Relaxed structures: Ba2HfZrO6

In Ba2HfZrO6, one Ba atom in 8 was replaced by K or Sr. All runs used one cell of 40 atoms, in which the atoms and the lattice relaxed.

K substituting for Ba in Ba2HfZrO6 (Fm-3m), 1 in 8, relaxed in r2SCAN (VASP):
{"group": "P-43m", "cell": {"a": 8.365}, "sites": [["Ba", "1b", 0.5, 0.5, 0.5], ["Ba", "3c", 0, 0.5, 0.5], ["Ba", "3d", 0, 0, 0.5], ["Hf", "4e", 0.249, 0.249, 0.751], ["K", "1a", 0, 0, 0], ["O", "12i", 0.0016, 0.2542, 0.7458], ["O", "12i", 0.2508, 0.2508, 0.5014], ["Zr", "4e", 0.2485, 0.2485, 0.2485]]}

K substituting for Ba in Ba2HfZrO6 (Fm-3m), 1 in 8, relaxed in PBEsol (Quantum ESPRESSO):
{"group": "P-43m", "cell": {"a": 8.327}, "sites": [["Ba", "1b", 0.5, 0.5, 0.5], ["Ba", "3c", 0, 0.5, 0.5], ["Ba", "3d", 0, 0, 0.5], ["Hf", "4e", 0.249, 0.249, 0.751], ["K", "1a", 0, 0, 0], ["O", "12i", 0.0012, 0.2546, 0.7454], ["O", "12i", 0.251, 0.251, 0.501], ["Zr", "4e", 0.2487, 0.2487, 0.2487]]}

Sr substituting for Ba in Ba2HfZrO6 (Fm-3m), 1 in 8, relaxed in r2SCAN (VASP):
{"group": "P-43m", "cell": {"a": 8.356}, "sites": [["Ba", "1b", 0.5, 0.5, 0.5], ["Ba", "3c", 0, 0.5, 0.5], ["Ba", "3d", 0, 0, 0.5], ["Hf", "4e", 0.2492, 0.2492, 0.7508], ["O", "12i", 0.0014, 0.2478, 0.7522], ["O", "12i", 0.2492, 0.2492, 0.5015], ["Sr", "1a", 0, 0, 0], ["Zr", "4e", 0.2492, 0.2492, 0.2492]]}

Sr substituting for Ba in Ba2HfZrO6 (Fm-3m), 1 in 8, relaxed in PBEsol (Quantum ESPRESSO):
{"group": "P-43m", "cell": {"a": 8.316}, "sites": [["Ba", "1b", 0.5, 0.5, 0.5], ["Ba", "3c", 0, 0.5, 0.5], ["Ba", "3d", 0, 0, 0.5], ["Hf", "4e", 0.2492, 0.2492, 0.7508], ["O", "12i", 0.0011, 0.2478, 0.7522], ["O", "12i", 0.2492, 0.2492, 0.5012], ["Sr", "1a", 0, 0, 0], ["Zr", "4e", 0.2492, 0.2492, 0.2492]]}
